Trigonal Hg2Cu3S3Te2 from first principles

This crystal was built from Cd2Zn3S3Te2 (R3m; itself made from ZnS by substitution) by replacing Cd by Hg, then replacing Zn by Cu.

Method
We optimised the atoms and lattice with plane-wave r2SCAN, keeping the symmetry. For comparison we relaxed it with the hybrid HSE06 and PBEsol.

Computing times, on virtual CPUs of a shared AMD EPYC server
Method | k-points | One run
r2SCAN | 8×8×8 | 3.8 min on 1 CPU
PBEsol | 8×8×8 | 2.3 min on 1 CPU
r2SCAN+D3(BJ)-ATM | 8×8×8 | 2 min on 1 CPU
HSE06 | 8×8×8 | 2 min on 16 CPUs
One run is the wall time to compute the 10-atom cell from scratch, at fixed geometry with those k-points, plus any analysis of its bands, orbitals and charges, which differs between methods.

The formation energy's elemental references include the S8 molecule. HSE06 tends to make a metal's bands too wide and its moments too large, so a GGA is often nearer to measurement. The density of states is a broadened average over interpolated bands, and can be 20% or more from the value at the Fermi level itself.

Properties
Property | Method and value
Formation energy (eV/atom) | r2SCAN gives −0.137, HSE06 gives −0.087, PBEsol gives −0.093
Volume per atom (Å³) | r2SCAN gives 23.02, HSE06 gives 23.26, PBEsol gives 22.27
Density of states at E_F (states/eV per atom) | r2SCAN gives 0.61, HSE06 gives 0.46, PBEsol gives 0.58
Highest phonon at Γ (cm⁻¹) | r2SCAN gives 320, PBEsol gives 329

It has no band gap in r2SCAN, and the states at the Fermi level are mainly Te p, S p and Cu d. It has none in HSE06 either.

Stability
At 0 K, r2SCAN finds no imaginary vibration at the zone centre.

Structure
The crystal is trigonal (R3m). Its primitive cell in JSON:
{"lattice_angstrom": [[-3.8974, 0.0, 0.0], [1.9487, -3.3752, 0.0], [1.9487, 1.1251, 17.5021]], "species": ["S", "S", "S", "Cu", "Cu", "Cu", "Hg", "Hg", "Te", "Te"], "fractional": [[0.8313, 0.9157, 0.747], [0.5536, 0.7768, 0.3305], [0.112, 0.056, 0.168], [0.516, 0.258, 0.774], [0.7475, 0.8737, 0.6212], [0.4672, 0.7336, 0.2008], [0.9313, 0.4656, 0.3969], [0.0196, 0.0098, 0.0293], [0.6183, 0.3091, 0.9274], [0.0367, 0.5183, 0.555]]}